Computed properties of PbCdSnSe3 (Cm)

This crystal was built from PbCdSnTe3 (Cm; itself made from PbTe by substitution) by replacing Te by Se.

Method
We optimised the atoms and lattice with plane-wave PBEsol in VASP, keeping the symmetry. For comparison we relaxed it with the machine-learned potential PET-OMat-S.

Computing times, on virtual CPUs of a shared server
Method | k-points | One run
PBEsol (VASP) | 6×3×6 | 4.4 min on 2 CPUs
B3LYP (VASP) | 3×2×3 | 4 min on 16 CPUs
PET-OMat-S | n/a | under 1 s on 1 CPU
One run is the wall time to compute the 12-atom cell from scratch, at fixed geometry with those k-points, plus any analysis of its bands, orbitals and charges, which differs between methods.

Spin-orbit coupling is left out of the properties listed below, though the crystal holds Pb.

Structure
The crystal is monoclinic (Cm). Its primitive cell in extended XYZ format, in Å:
12
Lattice="0 4.1783 0 1.9436 0 -8.1069 -9.1165 -2.0891 -0.0047" pbc="T T T"
Cd -4.313 2.089 -7.438
Cd 1.445 2.089 -6.109
Sn -2.868 0 -0.641
Sn -5.275 2.089 -3.421
Se -7.102 2.089 -7.946
Se -5.713 0 -1.21
Se -2.435 2.089 -2.655
Se -8.089 2.089 -4.221
Se -4.866 0 -5.523
Se -1.413 2.089 -6.797
Pb -8.615 0 -2.015
Pb -1.939 0 -4.751

Cd has 6 Se at 2.83 to 2.97 Å; Sn has 6 Se at 2.90 to 3.07 Å; Pb has 6 Se at 2.97 to 3.08 Å.

Properties
Property | Method and value
Band gap (eV) | PBEsol gives 0.02
Formation energy (eV/atom) | PBEsol gives −0.469, PET-OMat-S gives −0.483
Volume per atom (Å³) | PBEsol gives 25.74, PET-OMat-S gives 27.35
Bulk modulus (GPa) | PET-OMat-S gives 35

Stability
At 0 K, PET-OMat-S finds no imaginary vibration in a supercell of 24 atoms.